Computed properties of MgCdVO4 (Cm)

MgCdVO4 was modelled from Zn2VO4 (C2/m) by replacing Zn by Mg, then replacing 50% of the Mg by Cd in an ordered pattern.

How was it computed?
We optimised the atoms and lattice with plane-wave HSE06 in our DFT code, keeping the symmetry. We then ran PBEsol+SOC (VASP) and optB86b-vdW+U (VASP; U = 3.1 eV on V d) on the result. For comparison we relaxed it with r2SCAN (our DFT code).

Computing times, on virtual CPUs of a shared AMD EPYC server
Method | k-points | One run
HSE06 (our DFT code) | 5×3×5 | 1.9 min on 1 CPU
r2SCAN (our DFT code) | 9×6×9 | 2.6 min on 1 CPU
PBEsol+SOC (VASP) | 9×6×9 | not given
optB86b-vdW+U (VASP) | 9×6×9 | not given
r2SCAN+D3(BJ) (our DFT code) | 9×6×9 | 1.7 min on 1 CPU
OFR2 (VASP) | 9×6×9 | not given
HSE12 (our DFT code) | 5×3×5 | 1.9 min on 1 CPU
PBEsol+DMFT (w2dynamics) | 12×8×12 | not given
One run is the wall time to compute the 7-atom cell from scratch, at fixed geometry with those k-points, plus any analysis of its bands, orbitals and charges, which differs between methods. Semilocal runs correct the energies, forces and stresses of HSE06 (our DFT code) and HSE12 (our DFT code) for a coarse k-mesh, and a single run's time leaves them out. DMFT's k-points and times are for primitive cells, which can have fewer atoms, and one run covers its bands and all the iterations of its loop.

The HSE06 k-mesh is coarse, which can put its gap about 0.05 eV off. Bulk MgCdVO4 was computed with parallel spins. At its relaxed geometry under PBEsol, the lower of two antiparallel starts ends within 15 meV per magnetic atom, so the true order is left open.

Where are the atoms?
The crystal is monoclinic (Cm). Its primitive cell in POSCAR format:
MgCdVO4
1.0
0 3.1687 0
-1.8818 0 4.7078
5.7838 -1.5843 -0.1044
O V Cd Mg
4 1 1 1
Direct
0.1506 0.3303 0.3011
0.8444 0.728 0.6889
0.4627 0.1885 0.9255
0.5594 0.8242 0.1188
0.0011 0.9864 0.0021
0.343 0.3991 0.686
0.6388 0.5436 0.2777

Mg has 5 O at 1.95 to 2.19 Å; V has 6 O at 1.78 to 2.03 Å; Cd has 5 O at 2.05 to 2.59 Å.

What does the calculation predict?
Band gap (eV): HSE06 gives 3.12, r2SCAN gives 1.05, PBEsol+SOC gives 0.28, optB86b-vdW+U gives 1.91
Formation energy (eV/atom): HSE06 gives −2.121, r2SCAN gives −2.215
Spin moment per atom (μB): HSE06 gives 0.14, r2SCAN gives 0.14, PBEsol+SOC gives 0.14, optB86b-vdW+U gives 0.14
Volume per atom (Å³): HSE06 gives 12.24, r2SCAN gives 12.26

Dynamical mean-field theory (PBEsol+DMFT in w2dynamics; U = 5.8 eV and J = 0.64 eV on V d; a static U of 8 eV on O p) describes the paramagnet at 600 K. Such results depend on U and J, and a gap is typically 0.6 eV off. The paramagnet is an insulator, whose states are 87% V d just below the gap and 83% just above. It has a gap of about 0.8 eV and unscreened d moments of up to 1.0 μB.

What is known of its stability?
At 0 K, HSE06 finds no imaginary vibration at the zone centre.